NiGeS2 (P-3m1)

This crystal was modelled from PdPtTe2 (P-3m1; itself made from PdTe by substitution) by replacing Te by S, then replacing Pd by Ni, then replacing Pt by Ge.

How was it computed?
We optimised the atoms and lattice with plane-wave PBEsol in VASP, keeping the symmetry. We then ran LAK (VASP) on the result. For comparison we relaxed it with the machine-learned potential MACE-MPA-0.

Computing times, on virtual CPUs of a shared server
Method | k-points | One run
PBEsol (VASP) | 11×11×7 | 75 s on 1 CPU
LAK (VASP) | 11×11×7 | 9 min on 1 CPU
MACE-MPA-0 | n/a | under 1 s on 1 CPU
One run is the wall time to compute the 4-atom cell from scratch, at fixed geometry with those k-points, plus any analysis of its bands, orbitals and charges, which differs between methods.

A machine-learned potential finds that this structure, once disturbed, distorts and gains at least 80 meV per atom. The density of states is a broadened average over interpolated bands, and can be 20% or more from the value at the Fermi level itself. The properties listed below are for a state with no moment on Ni. The formation energy's elemental references include the S8 molecule. The Fermi velocity is from interpolated bands, which at times puts it 10 to 20% too low.

What does the calculation predict?
Property | PBEsol | MACE-MPA-0 | LAK
Formation energy (eV/atom) | −0.236 | −0.132 | n/a
Volume per atom (Å³) | 15.26 | 17.04 | n/a
Density of states at E_F (states/eV per atom) | 0.62 | n/a | 0.62
Mean Fermi velocity (10⁵ m/s) | 4.7 | n/a | 4.3

It has no band gap in PBEsol, and the states at the Fermi level are mainly Ni d and S p.

What is known of its stability?
At 0 K, MACE-MPA-0 finds almost no stiffness against one strain.

Where are the atoms?
The crystal is trigonal (P-3m1). Its primitive cell in JSON:
{"lattice_angstrom": [[3.442, 0.0, 0.0], [-1.721, 2.9808, 0.0], [0.0, 0.0, 5.9479]], "species": ["Ni", "S", "S", "Ge"], "fractional": [[0.0, 0.0, 0.5], [0.3333, 0.6667, 0.2884], [0.6667, 0.3333, 0.7116], [0.0, 0.0, 0.0]]}